Relaxed structures: BaZn2Sb2

Films of BaZn2Sb2 with (100) faces were cut to different thicknesses. Each has the bulk's composition, and bare surfaces. Indices refer to the conventional cell of the ordered crystal (P4/nmm). The in-plane lattice was held at the bulk's, and all atoms relaxed.

BaZn2Sb2 (P4/nmm), relaxed in PBEsol:
{"group": "P4/nmm", "origin": 2, "cell": {"a": 5.045, "c": 10.04}, "sites": [["Ba", "2c", 0.25, 0.25, 0.7532], ["Sb", "2b", 0.25, 0.75, 0.5], ["Sb", "2c", 0.25, 0.25, 0.1222], ["Zn", "2a", 0.25, 0.75, 0], ["Zn", "2c", 0.25, 0.25, 0.3875]]}

The (100) surface of BaZn2Sb2 (P4/nmm), 5.0 Å film, relaxed in r2SCAN:
10
Lattice="5.1113 0 0 0 10.1695 0 0 0 15.5224" pbc="T T F"
Sb 2.556 5.075 6.153
Sb 0 1.286 6.55
Ba 0 7.34 6.592
Zn 2.556 0.224 6.756
Zn 0 4.002 6.805
Zn 2.556 6.168 8.717
Zn 0 9.946 8.766
Ba 2.556 2.83 8.93
Sb 2.556 8.884 8.973
Sb 0 5.094 9.37

The (100) surface of BaZn2Sb2 (P4/nmm), 5.0 Å film, relaxed in PBEsol:
10
Lattice="5.0448 0 0 0 10.0398 0 0 0 15.5224" pbc="T T F"
Sb 2.522 5.04 6.176
Sb 0 1.283 6.523
Ba 0 7.273 6.659
Zn 2.522 0.192 6.76
Zn 0 3.963 6.778
Zn 2.522 6.077 8.744
Zn 0 9.848 8.762
Ba 2.522 2.767 8.864
Sb 2.522 8.756 8.999
Sb 0 5 9.346

The (100) surface of BaZn2Sb2 (P4/nmm), 7.6 Å film, relaxed in r2SCAN:
15
Lattice="5.1113 0 0 0 10.1695 0 0 0 18.0448" pbc="T T F"
Sb 2.556 5.076 6.417
Zn 0 3.889 6.544
Zn 2.556 0.021 6.569
Sb 0 1.187 6.56
Ba 0 7.685 6.68
Zn 0 0.117 9.022
Ba 2.556 2.595 9.022
Sb 0 5.127 9.022
Zn 2.556 6.172 9.022
Sb 2.556 8.877 9.022
Ba 0 7.685 11.365
Zn 2.556 0.021 11.475
Sb 0 1.187 11.485
Zn 0 3.889 11.501
Sb 2.556 5.076 11.627

The (100) surface of BaZn2Sb2 (P4/nmm), 7.6 Å film, relaxed in PBEsol:
15
Lattice="5.0448 0 0 0 10.0398 0 0 0 18.0448" pbc="T T F"
Zn 0 3.838 6.55
Sb 2.522 5.023 6.47
Zn 2.522 0.004 6.571
Sb 0 1.167 6.573
Ba 0 7.601 6.737
Zn 0 0.111 9.022
Ba 2.522 2.54 9.022
Sb 0 5.047 9.022
Zn 2.522 6.113 9.022
Sb 2.522 8.779 9.022
Ba 0 7.601 11.308
Zn 2.522 0.004 11.474
Sb 0 1.167 11.472
Zn 0 3.838 11.495
Sb 2.522 5.023 11.575

The (100) surface of BaZn2Sb2 (P4/nmm), 10.1 Å film, relaxed in r2SCAN:
20
Lattice="5.1113 0 0 0 10.1695 0 0 0 20.5672" pbc="T T F"
Sb 2.556 5.036 6.315
Sb 0 1.172 6.455
Zn 0 3.893 6.535
Ba 0 7.54 6.714
Zn 2.556 0.227 6.764
Zn 2.556 6.13 8.817
Zn 0 0.018 8.958
Ba 2.556 2.59 9.085
Sb 2.556 8.865 9.112
Sb 0 5.094 9.159
Sb 2.556 5.075 11.408
Sb 0 1.304 11.456
Ba 0 7.579 11.482
Zn 2.556 10.152 11.61
Zn 0 4.04 11.751
Zn 0 9.942 13.804
Ba 2.556 2.629 13.853
Zn 2.556 6.276 14.032
Sb 2.556 8.997 14.112
Sb 0 5.134 14.252

The (100) surface of BaZn2Sb2 (P4/nmm), 10.1 Å film, relaxed in PBEsol:
20
Lattice="5.0448 0 0 0 10.0398 0 0 0 20.5672" pbc="T T F"
Sb 0 1.175 6.473
Sb 2.522 4.977 6.482
Zn 2.522 0.086 6.623
Zn 0 3.834 6.593
Ba 0 7.568 6.769
Zn 0 0.061 8.945
Zn 2.522 6.154 8.9
Ba 2.522 2.484 9.094
Sb 0 5.039 9.11
Sb 2.522 8.804 9.14
Sb 0 1.235 11.428
Sb 2.522 5.001 11.457
Ba 0 7.555 11.474
Zn 2.522 9.979 11.622
Zn 0 3.886 11.667
Ba 2.522 2.472 13.798
Zn 0 9.954 13.945
Zn 2.522 6.206 13.974
Sb 0 5.063 14.085
Sb 2.522 8.865 14.094

The (100) surface of BaZn2Sb2 (P4/nmm), 12.6 Å film, relaxed in r2SCAN:
25
Lattice="5.1113 0 0 0 10.1695 0 0 0 23.0896" pbc="T T F"
Sb 2.556 5.09 6.237
Sb 0 1.217 6.546
Zn 2.556 0.103 6.639
Zn 0 3.927 6.555
Ba 0 7.608 6.645
Zn 2.556 6.161 8.766
Zn 0 0.009 8.981
Ba 2.556 2.617 9.013
Sb 2.556 8.861 9.044
Sb 0 5.103 9.139
Sb 0 1.214 11.545
Zn 0 3.893 11.545
Sb 2.556 5.134 11.545
Ba 0 7.712 11.545
Zn 2.556 10.11 11.545
Sb 0 5.103 13.95
Sb 2.556 8.861 14.046
Zn 0 0.009 14.109
Ba 2.556 2.617 14.077
Zn 2.556 6.161 14.324
Ba 0 7.608 16.444
Zn 2.556 0.103 16.45
Sb 0 1.217 16.543
Zn 0 3.927 16.534
Sb 2.556 5.09 16.853

The (100) surface of BaZn2Sb2 (P4/nmm), 12.6 Å film, relaxed in PBEsol:
25
Lattice="5.0448 0 0 0 10.0398 0 0 0 23.0896" pbc="T T F"
Sb 2.522 5.03 6.314
Sb 0 1.201 6.58
Zn 0 3.882 6.603
Zn 2.522 0.09 6.681
Ba 0 7.529 6.741
Zn 2.522 6.089 8.819
Zn 0 0.009 9.009
Ba 2.522 2.563 9.054
Sb 2.522 8.748 9.086
Sb 0 5.03 9.157
Sb 0 1.191 11.545
Zn 0 3.83 11.545
Sb 2.522 5.071 11.545
Ba 0 7.623 11.545
Zn 2.522 9.996 11.545
Sb 0 5.03 13.932
Ba 2.522 2.563 14.036
Sb 2.522 8.748 14.004
Zn 0 0.009 14.081
Zn 2.522 6.089 14.27
Ba 0 7.529 16.348
Zn 2.522 0.09 16.408
Sb 0 1.201 16.509
Zn 0 3.882 16.486
Sb 2.522 5.03 16.776
